Cd2SnGePSb3 (P1)

This crystal was modelled from Cd2Sn2PSb3 (C2) by replacing 50% of the Sn by Ge in an ordered pattern.

How was it computed?
Structure relaxed by r2SCAN in the program VASP. Also run on that structure: the hybrid HSE06 (VASP). Relaxed separately: PBEsol (VASP).

Computing times, on virtual CPUs of a shared AMD EPYC server
Method | k-points | One run
r2SCAN (VASP) | 5×5×5 | 3.9 min on 4 CPUs
PBEsol (VASP) | 5×5×5 | 3.3 min on 2 CPUs
r2SCAN+D3(BJ) (VASP) | 5×5×5 | 5.4 min on 2 CPUs
MS-PBEl (VASP) | 5×5×5 | 3.2 min on 4 CPUs
HSE06 (VASP) | 3×3×3 | 5.2 min on 16 CPUs
r2SCANh (VASP) | 3×3×3 | 5.8 min on 16 CPUs
One run is the wall time to compute the 8-atom cell from scratch, at fixed geometry with those k-points, plus any analysis of its bands, orbitals and charges, which differs between methods.

Spin-orbit coupling is left out of the properties listed below, though the crystal holds Sb. The formation energy's elemental references include orthorhombic P.

What does the calculation predict?
Band gap (eV): r2SCAN gives 0.02, HSE06 gives 0.32, PBEsol gives 0.00
Formation energy (eV/atom): r2SCAN gives −0.056, PBEsol gives 0.023
Volume per atom (Å³): r2SCAN gives 30.69, PBEsol gives 30.13
Bulk modulus (GPa): r2SCAN gives 49, PBEsol gives 49
Shear modulus (GPa): r2SCAN gives 24, PBEsol gives 21

The r2SCAN gap is so narrow that the bands may be crossed or inverted.

What is known of its stability?
At 0 K, PBEsol finds no imaginary vibration at the zone centre. Its r2SCAN energy of mixing from Cd2Sn2PSb3 and Cd2Ge2PSb3 in the C2 structure is +3 meV/atom.

Where are the atoms?
{"space_group": "P1 (No. 1)", "abc_angstrom": [6.288, 6.359, 7.538], "angles": [114.73, 113.63, 90.15], "sites": [["P", "1a", 0.494, 0.7548, 0.0109], ["Cd", "1a", 0.8441, 0.1179, 0.2333], ["Cd", "1a", 0.1571, 0.8834, 0.7719], ["Ge", "1a", 0.3848, 0.6575, 0.238], ["Sn", "1a", 0.6133, 0.4146, 0.7586], ["Sb", "1a", 0.0179, 0.2905, 0.0083], ["Sb", "1a", 0.7394, 0.5333, 0.4891], ["Sb", "1a", 0.2494, 0.0054, 0.4899]]}